Relaxed structures: BeO

In BeO, every Be atom was replaced by Mg or Zn. Each began in the structure of BeO, and the atoms and the lattice relaxed within its symmetry.

BeO (I4/m), relaxed in PBEsol (Quantum ESPRESSO):
{"group": "I4/m", "cell": {"a": 6.806, "c": 2.768}, "sites": [["Be", "8h", 0.1291, 0.2961, 0], ["O", "8h", 0.1037, 0.718, 0]]}

BeO (I4/m), relaxed in LDA (VASP):
{"group": "I4/m", "cell": {"a": 6.744, "c": 2.743}, "sites": [["Be", "8h", 0.129, 0.2958, 0], ["O", "8h", 0.1036, 0.7179, 0]]}

BeO (I4/m), relaxed in MS1 (VASP):
{"group": "I4/m", "cell": {"a": 6.8, "c": 2.768}, "sites": [["Be", "8h", 0.1286, 0.2955, 0], ["O", "8h", 0.1038, 0.7178, 0]]}

MgO (I4/m), relaxed in LDA (VASP):
{"group": "I4/m", "cell": {"a": 8.013, "c": 3.415}, "sites": [["Mg", "8h", 0.1229, 0.2974, 0], ["O", "8h", 0.1157, 0.7079, 0]]}

MgO (I4/m), relaxed in MS1 (VASP):
{"group": "I4/m", "cell": {"a": 8.115, "c": 3.436}, "sites": [["Mg", "8h", 0.123, 0.2968, 0], ["O", "8h", 0.1149, 0.709, 0]]}

ZnO (I4/m), relaxed in LDA (VASP):
{"group": "I4/m", "cell": {"a": 8.122, "c": 3.295}, "sites": [["O", "8h", 0.1162, 0.7122, 0], ["Zn", "8h", 0.1148, 0.2906, 0]]}

ZnO (I4/m), relaxed in MS1 (VASP):
{"group": "I4/m", "cell": {"a": 8.236, "c": 3.377}, "sites": [["O", "8h", 0.1161, 0.7116, 0], ["Zn", "8h", 0.1151, 0.2919, 0]]}
